Relaxed structures: Ba2Pd3O5

Hydrostatic pressure was applied to Ba2Pd3O5. The atoms and the lattice relaxed at each pressure.

Ba2Pd3O5 (Cmmm), unstable to distortion according to a learned potential, relaxed in r2SCAN (VASP):
{"group": "Cmmm", "cell": {"a": 4.083, "b": 20.662, "c": 3.795}, "sites": [["Ba", "4i", 0, 0.1008, 0], ["O", "2d", 0, 0, 0.5], ["O", "4j", 0, 0.2058, 0.5], ["O", "4j", 0, 0.4015, 0.5], ["Pd", "2c", 0, 0.5, 0.5], ["Pd", "4j", 0, 0.3034, 0.5]]}

Ba2Pd3O5 (Cmmm), at 5 GPa, relaxed in r2SCAN (VASP):
{"group": "Cmmm", "cell": {"a": 4.057, "b": 20.507, "c": 3.653}, "sites": [["Ba", "4i", 0, 0.1009, 0], ["O", "2d", 0, 0, 0.5], ["O", "4j", 0, 0.2055, 0.5], ["O", "4j", 0, 0.4015, 0.5], ["Pd", "2c", 0, 0.5, 0.5], ["Pd", "4j", 0, 0.3033, 0.5]]}

Ba2Pd3O5 (Cmmm), at 5 GPa, relaxed in PBEsol (VASP):
{"group": "Cmmm", "cell": {"a": 4.016, "b": 20.434, "c": 3.602}, "sites": [["Ba", "4i", 0, 0.1005, 0], ["O", "2d", 0, 0, 0.5], ["O", "4j", 0, 0.2066, 0.5], ["O", "4j", 0, 0.402, 0.5], ["Pd", "2c", 0, 0.5, 0.5], ["Pd", "4j", 0, 0.3043, 0.5]]}

Ba2Pd3O5 (Cmmm), at 10 GPa, relaxed in r2SCAN (VASP):
{"group": "Cmmm", "cell": {"a": 4.037, "b": 20.392, "c": 3.535}, "sites": [["Ba", "4i", 0, 0.101, 0], ["O", "2d", 0, 0, 0.5], ["O", "4j", 0, 0.2054, 0.5], ["O", "4j", 0, 0.4015, 0.5], ["Pd", "2c", 0, 0.5, 0.5], ["Pd", "4j", 0, 0.3032, 0.5]]}

Ba2Pd3O5 (Cmmm), at 10 GPa, relaxed in PBEsol (VASP):
{"group": "Cmmm", "cell": {"a": 4.0, "b": 20.317, "c": 3.48}, "sites": [["Ba", "4i", 0, 0.1007, 0], ["O", "2d", 0, 0, 0.5], ["O", "4j", 0, 0.2064, 0.5], ["O", "4j", 0, 0.402, 0.5], ["Pd", "2c", 0, 0.5, 0.5], ["Pd", "4j", 0, 0.3041, 0.5]]}

Ba2Pd3O5 (Cmmm), at 15 GPa, relaxed in r2SCAN (VASP):
{"group": "Cmmm", "cell": {"a": 4.021, "b": 20.298, "c": 3.434}, "sites": [["Ba", "4i", 0, 0.1011, 0], ["O", "2d", 0, 0, 0.5], ["O", "4j", 0, 0.2054, 0.5], ["O", "4j", 0, 0.4016, 0.5], ["Pd", "2c", 0, 0.5, 0.5], ["Pd", "4j", 0, 0.3031, 0.5]]}

Ba2Pd3O5 (Cmmm), at 15 GPa, relaxed in PBEsol (VASP):
{"group": "Cmmm", "cell": {"a": 3.988, "b": 20.224, "c": 3.376}, "sites": [["Ba", "4i", 0, 0.1008, 0], ["O", "2d", 0, 0, 0.5], ["O", "4j", 0, 0.2063, 0.5], ["O", "4j", 0, 0.402, 0.5], ["Pd", "2c", 0, 0.5, 0.5], ["Pd", "4j", 0, 0.304, 0.5]]}

Ba2Pd3O5 (Cmmm), at 20 GPa, relaxed in r2SCAN (VASP):
{"group": "Cmmm", "cell": {"a": 4.007, "b": 20.22, "c": 3.348}, "sites": [["Ba", "4i", 0, 0.1012, 0], ["O", "2d", 0, 0, 0.5], ["O", "4j", 0, 0.2055, 0.5], ["O", "4j", 0, 0.4016, 0.5], ["Pd", "2c", 0, 0.5, 0.5], ["Pd", "4j", 0, 0.3031, 0.5]]}

Ba2Pd3O5 (Cmmm), at 20 GPa, relaxed in PBEsol (VASP):
{"group": "Cmmm", "cell": {"a": 3.978, "b": 20.145, "c": 3.288}, "sites": [["Ba", "4i", 0, 0.101, 0], ["O", "2d", 0, 0, 0.5], ["O", "4j", 0, 0.2063, 0.5], ["O", "4j", 0, 0.402, 0.5], ["Pd", "2c", 0, 0.5, 0.5], ["Pd", "4j", 0, 0.3039, 0.5]]}
